Relaxed structures from a DFT study of interstitial Co in Ga2O3 (C2/m)

They can include metastable forms and reference structures, such as a clean host or a free molecule. Learned potentials proposed many of the starting structures, and made any amorphous part.

A periodic cell (CoGa32O48, charge +3), relaxed in r2SCAN:
81
Lattice="7.5168 1.5199 -5.6385 -6.1282 7.5993 -0.0024 4.7396 7.5993 5.6432" pbc="T T T"
O 3.413 6.115 -5.265
Ga 5.323 3.065 -4.688
Ga 5.312 6.081 -4.563
O 7.203 3.02 -4.303
O 1.069 7.557 -4.266
Ga 8.161 4.564 -4.008
Ga 2.033 6.015 -4.002
Ga 2.046 9.09 -4.01
O 4.837 1.485 -3.691
O 4.991 4.529 -3.429
O 5.022 7.607 -3.399
O 2.573 9.089 -2.253
O 2.532 6.031 -2.226
O 8.622 7.609 -2.22
O 2.504 12.129 -2.24
O 2.74 2.945 -2.124
Ga -1.313 9.03 -1.967
Ga 5.404 4.479 -1.645
Ga -0.699 6.072 -1.646
Ga 5.485 7.555 -1.631
Ga 5.493 10.657 -1.647
O 0.307 4.528 -1.442
O 0.122 10.41 -1.376
O 6.427 12.207 -1.374
O 6.402 5.999 -1.338
O 0.137 7.751 -1.342
O 6.404 9.107 -1.28
Ga 2.229 7.564 -1.152
Ga 8.313 6.05 -1.082
Ga 2.234 10.624 -1.145
Ga 2.035 1.523 -0.963
Ga 2.214 4.531 -1.017
Ga 8.292 9.076 -0.955
O 10.215 9.078 -0.407
O 4.105 10.592 -0.353
O 4.089 13.63 -0.385
O 4.096 4.543 -0.305
O -2.008 6.11 -0.304
O 4.103 7.614 -0.343
O -1.886 9.105 -0.197
Co 0.001 9.127 0.044
O 1.87 9.114 0.183
O 2.016 6.101 0.3
O 8.158 7.512 0.328
O -4.095 7.631 0.346
O 2.011 12.099 0.316
O 2.032 3.01 0.363
O 8.154 10.68 0.389
Ga 4.197 9.121 0.934
Ga 3.944 15.123 0.942
Ga 3.909 6.086 1.007
Ga 3.876 12.122 1.028
Ga -2.231 7.599 1.148
Ga -2.223 10.666 1.155
O -0.292 4.59 1.332
O -0.205 10.487 1.35
O -0.097 7.807 1.408
O 5.791 12.057 1.424
O 5.811 6.095 1.45
O 5.944 9.07 1.509
Ga 0.691 6.108 1.632
Ga 0.673 12.116 1.64
Ga 6.942 7.53 1.729
Ga 6.919 10.622 1.748
Ga 1.591 8.984 1.997
O 3.339 7.743 2.138
O 3.371 10.48 2.149
O 3.561 4.615 2.222
O 3.575 13.651 2.208
O -2.584 9.127 2.251
O 1.167 12.181 3.426
O 1.401 15.303 3.497
O 1.177 9.132 3.663
Ga 3.981 7.615 3.915
Ga 3.959 10.665 3.93
Ga -2.059 12.215 3.986
O 4.969 9.141 4.188
O -1.061 13.761 4.213
Ga 0.859 13.701 4.612
Ga 0.783 10.705 4.662
O 2.7 10.69 5.293

A periodic cell (CoGa32O48, charge +3, atomic moments summing to 2 μB), relaxed in r2SCAN:
81
Lattice="7.5168 1.5199 -5.6385 -6.1282 7.5993 -0.0024 4.7396 7.5993 5.6432" pbc="T T T"
O 3.407 6.065 -5.274
Ga 5.321 3.045 -4.707
Ga 5.298 6.052 -4.578
O 7.192 3.01 -4.274
O 1.066 7.575 -4.295
Ga 8.155 4.555 -3.99
Ga 2.037 6.04 -3.999
Ga 2.056 9.096 -3.981
O 4.811 1.482 -3.675
O 4.96 4.499 -3.444
O 4.939 7.565 -3.41
O 2.54 6.072 -2.227
O 8.583 7.61 -2.243
O 2.54 9.094 -2.201
O 2.498 12.117 -2.217
O 2.715 3.014 -2.125
Ga -1.091 8.997 -1.944
Ga 5.37 4.454 -1.652
Ga -0.749 6.057 -1.676
Ga 5.458 7.518 -1.668
Ga 5.483 10.646 -1.709
O 0.314 4.561 -1.43
O 0.164 7.664 -1.417
O 6.395 12.189 -1.362
O 6.383 5.972 -1.348
O 6.348 9.086 -1.263
O 0.146 10.416 -1.316
Ga 8.295 6.053 -1.094
Ga 2.16 7.569 -1.113
Ga 2.197 10.622 -1.093
Ga 2.157 1.527 -0.973
Ga 2.208 4.573 -1.031
Ga 8.268 9.075 -1.014
O 10.21 9.097 -0.449
O 4.112 10.599 -0.352
O 4.075 13.635 -0.397
O 4.059 4.6 -0.321
O -2.042 6.039 -0.327
O 4.098 7.617 -0.344
O -1.932 9.118 -0.255
O 2.002 6.148 0.326
O 8.165 7.52 0.298
O 1.821 9.113 0.308
Co -0.054 9.17 0.268
O 8.16 10.662 0.323
O 2.011 12.074 0.344
O 2.011 3.035 0.363
O -4.104 7.608 0.353
Ga 4.389 9.112 0.821
Ga 3.936 15.128 0.926
Ga 3.911 6.099 1.01
Ga 3.897 12.143 1.006
Ga -2.281 7.564 1.126
Ga -2.304 10.723 1.154
O -0.311 4.57 1.339
O -0.345 7.682 1.309
O -0.403 10.673 1.372
O 5.799 12.075 1.429
O 5.816 6.146 1.453
O 6.041 9.102 1.54
Ga 0.636 6.13 1.615
Ga 0.639 12.151 1.647
Ga 7.003 7.539 1.74
Ga 6.983 10.679 1.744
Ga 2.105 9.121 2.127
O 3.479 4.67 2.235
O 3.487 7.774 2.179
O -2.654 9.132 2.22
O 3.488 10.457 2.195
O 3.542 13.639 2.175
O 1.185 12.148 3.413
O 1.025 9.109 3.497
O 1.4 15.25 3.506
Ga 4.086 7.596 3.981
Ga 4.068 10.653 4.006
Ga -2.077 12.196 3.973
O 5.056 9.125 4.245
O -1.038 13.704 4.224
Ga 0.767 10.676 4.618
Ga 0.864 13.658 4.607
O 2.7 10.627 5.248

A periodic cell (CoGa32O48, charge +3, atomic moments summing to 3.9 μB), relaxed in r2SCAN:
81
Lattice="7.5168 1.5199 -5.6385 -6.1282 7.5993 -0.0024 4.7396 7.5993 5.6432" pbc="T T T"
O 3.394 6.058 -5.29
Ga 5.309 3.044 -4.7
Ga 5.282 6.047 -4.592
O 1.054 7.583 -4.259
O 7.177 3.008 -4.25
Ga 8.149 4.548 -3.986
Ga 2.038 6.049 -4.001
Ga 2.057 9.1 -3.975
O 4.803 1.49 -3.633
O 4.937 4.503 -3.449
O 4.896 7.551 -3.422
O 2.534 6.077 -2.224
O 8.62 7.606 -2.238
O 2.546 9.102 -2.195
O 2.524 12.13 -2.22
O 2.666 3.032 -2.15
Ga -0.966 9.092 -1.914
Ga 5.373 4.488 -1.664
Ga -0.748 6.1 -1.661
Ga 5.458 7.522 -1.694
Ga 5.481 10.64 -1.74
O 0.304 4.598 -1.412
O 6.398 5.99 -1.361
O 6.393 12.179 -1.391
O 0.191 7.703 -1.327
O 6.351 9.083 -1.295
O 0.189 10.488 -1.316
Ga 8.306 6.058 -1.089
Ga 2.195 7.572 -1.104
Ga 2.209 10.636 -1.094
Ga 2.188 1.517 -1.007
Ga 2.199 4.572 -1.043
Ga 8.27 9.073 -1.017
O 4.112 7.597 -0.358
O 10.21 9.105 -0.431
O 4.125 10.62 -0.374
O 4.07 13.641 -0.379
O 4.058 4.587 -0.333
O -2.061 6.048 -0.337
O -2.003 9.117 -0.33
O 2.014 6.149 0.341
O 8.162 7.529 0.302
O -4.131 7.593 0.349
O 1.936 9.113 0.345
O 8.153 10.656 0.313
O 1.986 3.048 0.354
Co -0.007 9.131 0.405
O 2.02 12.078 0.352
Ga 4.366 9.119 0.774
Ga 3.928 15.145 0.949
Ga 3.913 6.087 1.017
Ga 3.903 12.155 1.019
Ga -2.319 7.539 1.09
Ga -2.338 10.701 1.106
O -0.329 4.558 1.349
O -0.4 10.65 1.349
O 5.81 6.118 1.427
O -0.383 7.609 1.351
O 5.799 12.089 1.414
O 6.021 9.101 1.496
Ga 0.648 6.091 1.628
Ga 0.65 12.146 1.642
Ga 6.97 7.534 1.719
Ga 6.959 10.674 1.721
O 3.487 4.637 2.217
O 3.531 7.757 2.203
O -2.646 9.118 2.182
Ga 2.186 9.115 2.177
O 3.527 10.477 2.211
O 3.55 13.659 2.193
O 1.176 12.129 3.403
O 1.018 9.103 3.475
O 1.289 15.2 3.488
Ga 4.108 7.596 4.016
Ga 4.091 10.67 4.028
Ga -2.109 12.174 3.966
O -1.069 13.672 4.239
O 5.061 9.134 4.269
Ga 0.76 10.666 4.612
Ga 0.833 13.648 4.588
O 2.695 10.628 5.246

A periodic cell (CoGa32O48, charge +1, atomic moments summing to 2 μB), relaxed in r2SCAN:
81
Lattice="7.5168 1.5199 -5.6385 -6.1282 7.5993 -0.0024 4.7396 7.5993 5.6432" pbc="T T T"
O 3.417 6.103 -5.293
Ga 5.238 3.039 -4.606
Ga 5.277 6.094 -4.597
O 7.124 3.033 -4.332
O 1.051 7.56 -4.302
Ga 1.983 9.1 -4.094
Ga 2.092 6.073 -3.984
O 4.912 1.505 -3.457
O 4.907 4.572 -3.451
O 4.943 7.631 -3.444
Co 3.524 10.634 -2.845
O 2.595 3.038 -2.2
O 2.566 6.086 -2.214
O 8.717 7.577 -2.213
O 2.456 9.121 -2.244
O 2.456 12.147 -2.247
Ga 5.415 4.573 -1.695
Ga -0.695 6.063 -1.675
Ga 5.417 7.596 -1.672
Ga -0.722 9.097 -1.7
Ga 5.554 10.643 -1.494
O 0.302 4.545 -1.376
O 6.422 6.081 -1.396
O 0.293 7.59 -1.401
O 0.248 10.633 -1.403
O 6.458 9.079 -1.342
O 6.455 12.207 -1.341
Ga 2.211 1.52 -1.057
Ga 2.212 4.561 -1.065
Ga 8.358 9.102 -1.06
Ga 8.32 6.092 -1.038
Ga 2.188 7.575 -1.037
Ga 2.057 10.635 -0.848
O 4.1 4.578 -0.371
O -2.034 6.077 -0.372
O 4.074 7.625 -0.372
O -2.029 9.115 -0.361
O 10.208 9.107 -0.365
O 4.074 13.648 -0.374
O 4.092 10.639 -0.281
O 2.048 3.039 0.35
O 2.047 6.065 0.34
O -4.086 7.602 0.347
O 8.157 7.586 0.345
O 8.135 10.64 0.341
O 2.012 9.104 0.362
O 2.02 12.175 0.355
Ga 3.924 6.089 1.037
Ga -2.137 7.559 0.976
Ga -2.136 10.685 0.97
Ga 3.892 15.181 1.034
Ga 3.919 9.119 1.071
Ga 3.926 12.156 1.074
O -0.253 7.567 1.336
O -0.243 10.666 1.316
O -0.334 4.585 1.352
O 5.825 6.105 1.365
O 5.825 9.131 1.389
O 5.83 12.153 1.393
Ga 0.597 3.042 1.543
Ga 0.73 6.057 1.659
Ga 6.833 7.617 1.662
Ga 0.666 9.112 1.685
Ga 6.834 10.641 1.685
Ga 0.694 12.196 1.68
O 3.584 4.546 2.187
O 3.542 7.599 2.197
O -2.25 9.127 2.2
O 3.523 10.636 2.223
O 3.544 13.669 2.202
O 1.154 9.122 3.442
O 1.183 12.176 3.434
O 1.183 15.204 3.43
Ga 4.026 7.607 3.967
Ga 4.023 10.636 3.983
Ga -2.101 12.174 3.966
O 5.037 9.121 4.265
O -1.099 13.692 4.255
Ga 0.837 10.661 4.59
Ga 0.812 13.686 4.581
O 2.689 10.648 5.287

A periodic cell (CoGa32O48, charge -1), relaxed in r2SCAN:
81
Lattice="7.5168 1.5199 -5.6385 -6.1282 7.5993 -0.0024 4.7396 7.5993 5.6432" pbc="T T T"
O 3.456 6.08 -5.266
Ga 5.339 3.008 -4.605
Ga 5.323 6.091 -4.592
O 7.223 3.002 -4.269
O 1.131 7.62 -4.272
Ga 2.089 6.081 -3.996
Ga 2.185 9.137 -3.965
O 4.968 1.503 -3.451
O 5.006 4.55 -3.458
O 4.939 7.567 -3.426
O 4.525 10.245 -3.319
O 2.595 3.02 -2.243
O 2.571 6.052 -2.225
O 2.39 9.108 -2.155
O 2.418 12.166 -2.181
O 8.551 7.653 -2.149
Ga 5.464 4.624 -1.702
Ga -0.739 6.048 -1.667
Ga 5.451 7.693 -1.671
Ga -0.641 9.085 -1.715
Ga 5.36 10.783 -1.701
Ga 5.375 13.556 -1.71
O 0.271 4.536 -1.43
O 0.278 7.548 -1.368
O 6.388 9.243 -1.362
O 6.404 6.144 -1.328
O 0.232 10.657 -1.312
O 6.57 12.167 -1.278
Ga 2.183 1.506 -1.072
Ga 2.178 4.534 -1.074
Ga 2.19 7.571 -1.058
Ga 8.319 6.116 -1.013
Ga 8.288 9.15 -0.999
Ga 2.161 10.636 -0.998
O 4.117 4.609 -0.394
O 4.099 7.611 -0.371
O -1.992 9.064 -0.399
O 10.222 9.085 -0.354
O -2.033 6.081 -0.336
O 4.055 10.648 -0.319
O 4.079 13.701 -0.322
O 1.894 3.021 0.188
O 1.999 6.102 0.278
O -4.115 7.563 0.276
O 8.139 7.615 0.387
O 2.047 9.092 0.353
O 8.203 10.627 0.385
O 2.043 12.201 0.358
Ga -1.808 10.632 0.73
Ga 3.885 6.11 1.028
Ga -2.207 7.565 1.036
Ga 3.927 9.139 1.022
Ga 3.927 12.168 1.039
Ga 3.951 15.194 1.03
O -0.297 4.602 1.368
O 5.799 6.042 1.425
O -0.288 7.615 1.423
O 5.827 9.12 1.369
O -0.05 10.632 1.393
O 5.827 12.156 1.385
Ga 0.63 3.043 1.587
Ga 6.831 10.638 1.64
Ga 0.769 6.076 1.684
Ga 6.796 7.587 1.67
Ga 0.818 9.06 1.731
Ga 0.803 12.207 1.725
O 3.536 7.641 2.177
O 3.535 10.647 2.198
O 3.562 13.686 2.2
O 3.118 4.951 2.327
Co -3.253 10.639 2.332
O 1.176 15.178 3.424
O 1.281 9.109 3.488
O 1.291 12.187 3.476
Ga 4.012 7.513 3.949
Ga 4.044 10.591 3.956
O 5.011 9.05 4.205
O -1.111 13.588 4.216
Ga 0.896 10.646 4.617
Ga 0.781 13.669 4.608
O 2.752 10.628 5.308

A periodic cell (CoGa32O48, atomic moments summing to 1 μB), relaxed in r2SCAN:
81
Lattice="7.5168 1.5199 -5.6385 -6.1282 7.5993 -0.0024 4.7396 7.5993 5.6432" pbc="T T T"
O 3.431 6.084 -5.285
Ga 5.261 3.022 -4.597
Ga 5.296 6.074 -4.594
O 7.145 3.01 -4.351
O 1.096 7.621 -4.277
Ga 2.084 6.096 -3.993
Ga 2.095 9.158 -3.988
O 4.92 1.496 -3.455
O 4.941 7.599 -3.451
O 4.965 4.556 -3.44
Co 3.579 11.211 -2.681
O 2.61 3.024 -2.258
O 8.305 4.666 -2.213
O 2.58 6.082 -2.225
O 8.689 7.593 -2.211
O 2.567 9.101 -2.196
Ga 5.481 4.567 -1.682
Ga -0.7 6.053 -1.675
Ga 5.374 7.626 -1.674
Ga -0.721 9.082 -1.698
Ga 5.519 10.653 -1.542
O 0.314 4.541 -1.419
O 0.296 7.577 -1.401
O 0.254 10.594 -1.36
O 6.365 6.133 -1.319
O 6.438 9.097 -1.344
O 6.48 12.192 -1.343
Ga 2.215 1.511 -1.09
Ga 2.237 4.55 -1.108
Ga 8.345 9.113 -1.064
Ga 8.273 6.131 -0.999
Ga 2.192 7.573 -1.038
Ga 2.107 10.593 -0.905
O 4.121 4.565 -0.385
O -2.038 6.067 -0.375
O -2.035 9.096 -0.382
O 10.203 9.099 -0.373
O 4.064 13.658 -0.37
O 4.068 7.61 -0.343
O 4.12 10.615 -0.233
O 2.05 3.055 0.226
O 2.045 6.055 0.332
O -4.089 7.594 0.332
O 8.151 10.636 0.335
O 8.158 7.598 0.359
O 2.006 9.093 0.379
O 2.021 12.156 0.374
Ga 3.927 6.072 1.024
Ga -2.178 7.549 0.984
Ga -2.174 10.645 0.953
Ga 3.931 15.192 1.03
Ga 3.905 9.101 1.088
Ga 3.913 12.148 1.072
O -0.314 4.573 1.283
O -0.275 7.555 1.337
O 5.821 6.079 1.399
O 5.82 9.114 1.392
O -0.286 10.65 1.358
O 5.827 12.169 1.377
Ga 0.637 3.022 1.494
Ga 6.817 10.64 1.643
Ga 0.724 6.046 1.653
Ga 6.822 7.601 1.662
Ga 0.65 9.1 1.674
Ga 0.693 12.165 1.686
O 3.554 4.527 2.172
O 3.544 7.573 2.21
O -2.345 9.065 2.169
O 3.519 10.628 2.235
O 3.565 13.68 2.194
O 1.159 9.118 3.43
O 1.202 12.169 3.438
O 1.178 15.18 3.426
Ga 4.038 7.577 3.98
Ga 4.04 10.624 3.984
Ga -2.119 12.13 3.955
O 5.042 9.101 4.24
O -1.106 13.648 4.254
Ga 0.853 10.652 4.585
Ga 0.803 13.672 4.593
O 2.702 10.632 5.284

A periodic cell (CoGa32O48, charge +2, atomic moments summing to 2.9 μB), relaxed in r2SCAN:
81
Lattice="7.5168 1.5199 -5.6385 -6.1282 7.5993 -0.0024 4.7396 7.5993 5.6432" pbc="T T T"
O 3.398 6.063 -5.277
Ga 5.302 3.043 -4.667
Ga 5.296 6.056 -4.585
O 7.187 3.012 -4.256
O 1.058 7.579 -4.276
Ga 8.168 4.549 -3.994
Ga 2.034 6.046 -4.001
Ga 2.066 9.096 -4.003
O 4.84 1.491 -3.581
O 4.962 4.513 -3.432
O 4.903 7.557 -3.43
O 2.618 3.03 -2.168
O 2.534 6.058 -2.232
O 8.635 7.601 -2.219
O 2.566 9.093 -2.232
O 2.533 12.138 -2.225
Ga -0.901 9.074 -1.858
Ga -0.738 6.083 -1.661
Ga 5.473 7.53 -1.707
Ga 5.507 10.648 -1.75
Ga 5.403 4.484 -1.648
O 0.288 4.566 -1.42
O 6.413 5.999 -1.358
O 0.233 7.658 -1.358
O 6.4 12.192 -1.36
O 6.369 9.088 -1.304
O 0.237 10.499 -1.306
Ga 8.313 6.058 -1.079
Ga 2.208 7.565 -1.121
Ga 2.241 10.63 -1.119
Ga 2.194 1.513 -1.018
Ga 2.188 4.557 -1.046
Ga 8.276 9.069 -1.001
O 4.058 4.575 -0.351
O 4.133 7.562 -0.378
O 10.205 9.104 -0.404
O 4.147 10.653 -0.394
O 4.068 13.653 -0.375
O -2.056 6.048 -0.346
O -2.03 9.114 -0.35
O 1.997 3.042 0.349
O 2.011 6.126 0.33
O 8.152 7.545 0.327
O -4.115 7.585 0.338
O 2.112 9.106 0.27
O 8.147 10.653 0.348
Co 0.064 9.175 0.443
O 2.015 12.094 0.356
Ga 4.255 9.117 0.752
Ga 3.895 6.073 1.005
Ga 3.887 12.157 1.015
Ga 3.918 15.15 0.976
Ga -2.262 7.557 1.075
Ga -2.302 10.692 1.096
O -0.314 4.557 1.354
O 5.786 6.119 1.426
O -0.368 7.598 1.394
O -0.423 10.699 1.427
O 5.776 12.099 1.417
O 5.938 9.105 1.463
Ga 0.649 6.105 1.639
Ga 6.911 7.553 1.703
Ga 6.903 10.66 1.71
Ga 0.64 12.154 1.661
Ga 2.079 9.106 2.123
O 3.457 4.634 2.215
O 3.456 7.746 2.201
O -2.649 9.119 2.185
O 3.461 10.472 2.207
O 3.55 13.657 2.195
O 1.188 12.149 3.422
O 1.055 9.113 3.534
O 1.248 15.198 3.464
Ga 4.068 7.593 3.995
Ga 4.058 10.645 4.009
Ga -2.117 12.174 3.957
O -1.085 13.679 4.229
O 5.045 9.119 4.259
Ga 0.77 10.685 4.632
Ga 0.828 13.664 4.589
O 2.693 10.63 5.269

A periodic cell (CoGa32O48, charge +4, atomic moments summing to 1 μB), relaxed in r2SCAN:
81
Lattice="7.5168 1.5199 -5.6385 -6.1282 7.5993 -0.0024 4.7396 7.5993 5.6432" pbc="T T T"
O 3.421 6.093 -5.26
Ga 5.363 3.071 -4.662
Ga 5.319 6.074 -4.558
O 7.268 3.059 -4.361
O 1.107 7.564 -4.299
Ga 8.167 4.618 -3.97
Ga 2.05 6.03 -3.991
Ga 2.024 9.106 -3.943
O 5.08 1.511 -3.56
O 5.024 4.516 -3.406
O 4.983 7.599 -3.417
O 2.721 2.865 -2.151
O 2.563 6.028 -2.224
O 8.624 7.646 -2.227
O 2.623 9.105 -2.219
O 2.54 12.166 -2.221
Ga -1.972 9.104 -2.089
Ga 5.483 7.546 -1.663
Ga 5.492 10.653 -1.694
Ga 5.46 4.459 -1.623
Ga -0.663 6.154 -1.624
O 0.318 4.565 -1.436
O 6.418 6.011 -1.328
O 0.275 7.752 -1.28
O 6.382 9.104 -1.278
O 0.275 10.461 -1.279
O 6.405 12.198 -1.334
Ga 8.325 6.09 -1.076
Ga 2.244 7.563 -1.14
Ga 2.251 10.654 -1.123
Ga 2.215 4.566 -1.005
Ga 8.284 9.091 -0.963
Ga 1.837 1.522 -0.834
O 10.202 9.108 -0.388
O 4.115 10.618 -0.351
O 4.09 13.674 -0.375
O 4.09 4.526 -0.336
O -2.038 6.114 -0.345
O 4.112 7.598 -0.35
O -1.85 9.123 -0.257
Co 0.007 9.118 -0.014
O 1.866 9.115 0.241
O 2.016 3.037 0.349
O 2.038 6.102 0.331
O -4.118 7.624 0.349
O 2.033 12.137 0.344
O 8.181 7.567 0.365
O 8.179 10.652 0.412
Ga 4.249 9.119 0.843
Ga 3.904 6.07 1.003
Ga 3.877 12.183 1.025
Ga 3.967 15.152 0.982
Ga -2.243 7.589 1.12
Ga -2.231 10.669 1.127
O -0.289 4.631 1.333
O -0.255 7.788 1.283
O -0.25 10.474 1.287
O 5.798 6.071 1.436
O 5.943 9.077 1.494
O 5.774 12.083 1.453
Ga 0.672 6.181 1.625
Ga 0.664 12.09 1.626
Ga 6.893 7.51 1.682
Ga 6.876 10.645 1.698
O 3.376 7.774 2.147
Ga 1.91 9.144 2.074
O 3.566 4.601 2.218
O -2.614 9.135 2.214
O 3.371 10.488 2.166
O 3.585 13.689 2.238
O 1.146 12.156 3.411
O 1.337 15.355 3.473
O 1.059 9.134 3.588
Ga 3.964 7.591 3.937
Ga 3.948 10.733 3.955
Ga -2.061 12.208 3.987
O 4.895 9.162 4.139
O -1.051 13.76 4.189
Ga 0.849 13.66 4.62
Ga 0.767 10.694 4.672
O 2.679 10.681 5.291

A periodic cell (CoGa32O48, charge +4, atomic moments summing to 2.9 μB), relaxed in r2SCAN:
81
Lattice="7.5168 1.5199 -5.6385 -6.1282 7.5993 -0.0024 4.7396 7.5993 5.6432" pbc="T T T"
O 3.414 6.068 -5.274
Ga 5.32 3.041 -4.718
Ga 5.294 6.05 -4.573
O 7.183 3.01 -4.269
O 1.064 7.568 -4.292
Ga 8.127 4.561 -3.995
Ga 2.038 6.035 -4.005
Ga 2.04 9.094 -3.982
O 4.814 1.478 -3.696
O 4.963 4.491 -3.441
O 4.952 7.574 -3.405
O 8.564 7.623 -2.258
O 2.552 6.062 -2.231
O 2.525 9.092 -2.197
O 2.489 12.12 -2.228
O 2.731 3.009 -2.116
Ga -1.174 8.918 -1.966
Ga -0.749 6.038 -1.676
Ga 5.461 7.513 -1.659
Ga 5.491 10.65 -1.7
Ga 5.354 4.443 -1.649
O 0.32 4.553 -1.435
O 0.144 7.661 -1.397
O 6.406 12.193 -1.383
O 6.373 5.958 -1.343
O 0.122 10.382 -1.282
O 6.34 9.086 -1.249
Ga 8.287 6.059 -1.109
Ga 2.157 7.555 -1.133
Ga 2.213 10.629 -1.104
Ga 2.126 1.535 -0.978
Ga 2.209 4.57 -1.034
Ga 8.265 9.08 -1.014
O 10.207 9.093 -0.462
O 4.106 10.597 -0.36
O 4.07 13.628 -0.404
O 4.062 4.581 -0.295
O -2.036 6.052 -0.316
O 4.089 7.621 -0.345
O -1.909 9.101 -0.24
O 2.004 6.157 0.319
O 8.167 7.514 0.285
O 1.772 9.11 0.329
Co -0.068 9.225 0.28
O 8.161 10.664 0.315
O 2.011 12.058 0.339
O 1.998 3.032 0.367
O -4.112 7.62 0.351
Ga 4.425 9.117 0.809
Ga 3.938 15.122 0.91
Ga 3.923 6.11 1.014
Ga 3.902 12.143 1.004
Ga -2.31 7.563 1.13
Ga -2.359 10.738 1.18
O -0.316 4.587 1.328
O -0.34 7.742 1.305
O -0.394 10.666 1.366
O 5.804 12.069 1.419
O 5.832 6.154 1.461
Ga 0.64 6.139 1.6
O 6.059 9.102 1.559
Ga 7.03 7.546 1.743
Ga 6.997 10.682 1.747
Ga 0.671 12.178 1.653
O 3.49 4.683 2.246
O 3.51 7.763 2.176
O -2.64 9.14 2.22
Ga 2.143 9.097 2.151
O 3.501 10.447 2.182
O 3.537 13.637 2.174
O 1.197 12.149 3.414
O 1.006 9.111 3.476
O 1.457 15.279 3.513
Ga 4.091 7.588 3.984
Ga 4.065 10.653 3.998
Ga -2.067 12.202 3.988
O 5.044 9.124 4.245
O -1.019 13.707 4.226
Ga 0.774 10.673 4.619
Ga 0.874 13.659 4.617
O 2.701 10.63 5.245

A periodic cell (CoGa32O48, charge +5), relaxed in r2SCAN:
81
Lattice="7.5168 1.5199 -5.6385 -6.1282 7.5993 -0.0024 4.7396 7.5993 5.6432" pbc="T T T"
O 3.427 6.1 -5.261
Ga 5.366 3.072 -4.666
Ga 5.319 6.079 -4.561
O 7.265 3.063 -4.36
O 1.101 7.558 -4.303
Ga 8.168 4.62 -3.97
Ga 2.057 6.03 -3.992
Ga 2.014 9.104 -3.956
O 5.108 1.509 -3.537
O 5.026 4.52 -3.411
O 4.983 7.601 -3.416
O 2.715 2.866 -2.152
O 2.567 6.028 -2.223
O 8.623 7.645 -2.222
O 2.602 9.103 -2.225
O 2.539 12.164 -2.221
Ga -1.997 9.1 -2.092
Ga 5.486 7.545 -1.663
Ga 5.501 10.654 -1.689
Ga 5.454 4.463 -1.632
Ga -0.668 6.152 -1.635
O 0.318 4.571 -1.437
O 6.419 6.008 -1.323
O 0.279 7.761 -1.275
O 6.386 9.102 -1.28
O 0.279 10.454 -1.273
O 6.408 12.202 -1.327
Ga 8.327 6.086 -1.074
Ga 2.263 7.561 -1.133
Ga 2.271 10.653 -1.118
Ga 2.213 4.563 -1.01
Ga 8.283 9.092 -0.959
Ga 1.829 1.523 -0.832
O 4.116 7.595 -0.35
O 10.198 9.11 -0.386
O 4.121 10.615 -0.352
O 4.084 13.666 -0.374
O 4.095 4.524 -0.334
O -2.028 6.123 -0.345
O -1.848 9.123 -0.259
Co 0.01 9.118 -0.02
O 1.866 9.114 0.24
O 2.014 3.04 0.348
O 2.033 6.105 0.329
O 2.023 12.126 0.343
O -4.121 7.624 0.35
O 8.183 7.567 0.369
O 8.185 10.649 0.413
Ga 4.259 9.114 0.843
Ga 3.906 6.072 1.008
Ga 3.88 12.176 1.024
Ga 3.963 15.148 0.976
Ga -2.255 7.593 1.117
Ga -2.244 10.669 1.124
O -0.289 4.636 1.333
O -0.258 7.799 1.276
O -0.253 10.462 1.283
O 5.797 6.064 1.439
O 5.95 9.076 1.492
O 5.777 12.086 1.452
Ga 0.676 6.183 1.634
Ga 0.663 12.087 1.634
Ga 6.891 7.507 1.682
Ga 6.876 10.646 1.696
O 3.379 7.773 2.146
Ga 1.93 9.151 2.076
O 3.563 4.601 2.219
O -2.607 9.136 2.219
O 3.378 10.491 2.164
O 3.579 13.686 2.232
O 1.148 12.158 3.414
O 1.329 15.351 3.474
O 1.034 9.136 3.571
Ga 3.963 7.591 3.937
Ga 3.95 10.734 3.956
Ga -2.067 12.207 3.99
O 4.89 9.162 4.14
O -1.054 13.758 4.191
Ga 0.847 13.665 4.62
Ga 0.769 10.697 4.676
O 2.677 10.682 5.288
